Relaxed structures: TiRhCu2

In TiRhCu2, every Cu atom was replaced by Ni or Ag. Each began in the structure of TiRhCu2, and the atoms and the lattice relaxed within its symmetry.

TiRhCu2 (I4/mmm), relaxed in SCAN+rVV10 (VASP):
{"group": "I4/mmm", "cell": {"a": 3.559, "c": 8.057}, "sites": [["Cu", "4d", 0, 0.5, 0.25], ["Rh", "2b", 0, 0, 0.5], ["Ti", "2a", 0, 0, 0]]}

TiRhCu2 (I4/mmm), relaxed in r2SCAN+rVV10 (our DFT code):
{"group": "I4/mmm", "cell": {"a": 3.56, "c": 8.101}, "sites": [["Cu", "4d", 0, 0.5, 0.25], ["Rh", "2b", 0, 0, 0.5], ["Ti", "2a", 0, 0, 0]]}

TiRhCu2 (I4/mmm), relaxed in HSE06 (our DFT code):
{"group": "I4/mmm", "cell": {"a": 3.549, "c": 8.299}, "sites": [["Cu", "4d", 0, 0.5, 0.25], ["Rh", "2b", 0, 0, 0.5], ["Ti", "2a", 0, 0, 0]]}

TiRhNi2 (I4/mmm), spin-polarized, relaxed in PBEsol (our DFT code):
{"group": "I4/mmm", "cell": {"a": 3.607, "c": 7.501}, "sites": [["Ni", "4d", 0, 0.5, 0.25], ["Rh", "2b", 0, 0, 0.5], ["Ti", "2a", 0, 0, 0]]}

TiRhNi2 (I4/mmm), spin-polarized, relaxed in LDA (VASP):
{"group": "I4/mmm", "cell": {"a": 3.593, "c": 7.356}, "sites": [["Ni", "4d", 0, 0.5, 0.25], ["Rh", "2b", 0, 0, 0.5], ["Ti", "2a", 0, 0, 0]]}

TiRhNi2 (I4/mmm), spin-polarized, relaxed in SCAN+rVV10 (VASP):
{"group": "I4/mmm", "cell": {"a": 3.596, "c": 7.551}, "sites": [["Ni", "4d", 0, 0.5, 0.25], ["Rh", "2b", 0, 0, 0.5], ["Ti", "2a", 0, 0, 0]]}

TiRhNi2 (I4/mmm), spin-polarized, relaxed in r2SCAN+rVV10 (our DFT code):
{"group": "I4/mmm", "cell": {"a": 3.6, "c": 7.584}, "sites": [["Ni", "4d", 0, 0.5, 0.25], ["Rh", "2b", 0, 0, 0.5], ["Ti", "2a", 0, 0, 0]]}

TiRhAg2 (I4/mmm), relaxed in PBEsol (our DFT code):
{"group": "I4/mmm", "cell": {"a": 3.736, "c": 8.758}, "sites": [["Ag", "4d", 0, 0.5, 0.25], ["Rh", "2b", 0, 0, 0.5], ["Ti", "2a", 0, 0, 0]]}

TiRhAg2 (I4/mmm), relaxed in LDA (VASP):
{"group": "I4/mmm", "cell": {"a": 3.702, "c": 8.671}, "sites": [["Ag", "4d", 0, 0.5, 0.25], ["Rh", "2b", 0, 0, 0.5], ["Ti", "2a", 0, 0, 0]]}

TiRhAg2 (I4/mmm), relaxed in SCAN+rVV10 (VASP):
{"group": "I4/mmm", "cell": {"a": 3.734, "c": 8.814}, "sites": [["Ag", "4d", 0, 0.5, 0.25], ["Rh", "2b", 0, 0, 0.5], ["Ti", "2a", 0, 0, 0]]}

TiRhAg2 (I4/mmm), relaxed in r2SCAN+rVV10 (our DFT code):
{"group": "I4/mmm", "cell": {"a": 3.735, "c": 8.854}, "sites": [["Ag", "4d", 0, 0.5, 0.25], ["Rh", "2b", 0, 0, 0.5], ["Ti", "2a", 0, 0, 0]]}

TiRhAg2 (I4/mmm), relaxed in HSE06 (our DFT code):
{"group": "I4/mmm", "cell": {"a": 3.733, "c": 8.98}, "sites": [["Ag", "4d", 0, 0.5, 0.25], ["Rh", "2b", 0, 0, 0.5], ["Ti", "2a", 0, 0, 0]]}

TiRhNi2 (I4/mmm), held on the lattice of TiRhCu2, spin-polarized, relaxed in r2SCAN (our DFT code):
{"group": "I4/mmm", "cell": {"a": 3.57, "c": 8.138}, "sites": [["Ni", "4d", 0, 0.5, 0.25], ["Rh", "2b", 0, 0, 0.5], ["Ti", "2a", 0, 0, 0]]}

TiRhNi2 (I4/mmm), held on the lattice of TiRhCu2, spin-polarized, relaxed in PBEsol (our DFT code):
{"group": "I4/mmm", "cell": {"a": 3.562, "c": 8.052}, "sites": [["Ni", "4d", 0, 0.5, 0.25], ["Rh", "2b", 0, 0, 0.5], ["Ti", "2a", 0, 0, 0]]}

TiRhNi2 (I4/mmm), held on the lattice of TiRhCu2, spin-polarized, relaxed in LDA (VASP):
{"group": "I4/mmm", "cell": {"a": 3.53, "c": 7.991}, "sites": [["Ni", "4d", 0, 0.5, 0.25], ["Rh", "2b", 0, 0, 0.5], ["Ti", "2a", 0, 0, 0]]}

TiRhNi2 (I4/mmm), held on the lattice of TiRhCu2, spin-polarized, relaxed in SCAN+rVV10 (VASP):
{"group": "I4/mmm", "cell": {"a": 3.559, "c": 8.057}, "sites": [["Ni", "4d", 0, 0.5, 0.25], ["Rh", "2b", 0, 0, 0.5], ["Ti", "2a", 0, 0, 0]]}

TiRhNi2 (I4/mmm), held on the lattice of TiRhCu2, spin-polarized, relaxed in r2SCAN+rVV10 (our DFT code):
{"group": "I4/mmm", "cell": {"a": 3.56, "c": 8.101}, "sites": [["Ni", "4d", 0, 0.5, 0.25], ["Rh", "2b", 0, 0, 0.5], ["Ti", "2a", 0, 0, 0]]}
